Relaxed structures: NbSn2

A uniaxial stress strained NbSn2 along [001]. Positive strain is tensile. The atoms and the rest of the lattice relaxed, so that the only stress is the imposed one.

NbSn2 (Fddd), -2.4% uniaxial strain along [001], relaxed in PBEsol:
{"group": "Fddd", "origin": 2, "cell": {"a": 5.661, "b": 9.878, "c": 18.6}, "sites": [["Nb", "16g", 0.125, 0.125, 0.2511], ["Sn", "16f", 0.125, 0.2967, 0.125], ["Sn", "16g", 0.125, 0.125, 0.5419]]}

NbSn2 (Fddd), -1.2% uniaxial strain along [001], relaxed in PBEsol:
{"group": "Fddd", "origin": 2, "cell": {"a": 5.644, "b": 9.843, "c": 18.829}, "sites": [["Nb", "16g", 0.125, 0.125, 0.2515], ["Sn", "16f", 0.125, 0.2952, 0.125], ["Sn", "16g", 0.125, 0.125, 0.5422]]}

NbSn2 (Fddd), +1.2% uniaxial strain along [001], relaxed in PBEsol:
{"group": "Fddd", "origin": 2, "cell": {"a": 5.61, "b": 9.784, "c": 19.286}, "sites": [["Nb", "16g", 0.125, 0.125, 0.252], ["Sn", "16f", 0.125, 0.293, 0.125], ["Sn", "16g", 0.125, 0.125, 0.5427]]}

NbSn2 (Fddd), +2.4% uniaxial strain along [001], relaxed in PBEsol:
{"group": "Fddd", "origin": 2, "cell": {"a": 5.594, "b": 9.759, "c": 19.515}, "sites": [["Nb", "16g", 0.125, 0.125, 0.4978], ["Sn", "16f", 0.125, 0.2922, 0.625], ["Sn", "16g", 0.125, 0.125, 0.0428]]}

NbSn2 (Fddd), +2.4% uniaxial strain along [001], other dimensions held, relaxed in PBEsol:
{"group": "Fddd", "origin": 2, "cell": {"a": 5.626, "b": 9.812, "c": 19.515}, "sites": [["Nb", "16g", 0.125, 0.125, 0.2522], ["Sn", "16f", 0.125, 0.2923, 0.125], ["Sn", "16g", 0.125, 0.125, 0.5425]]}
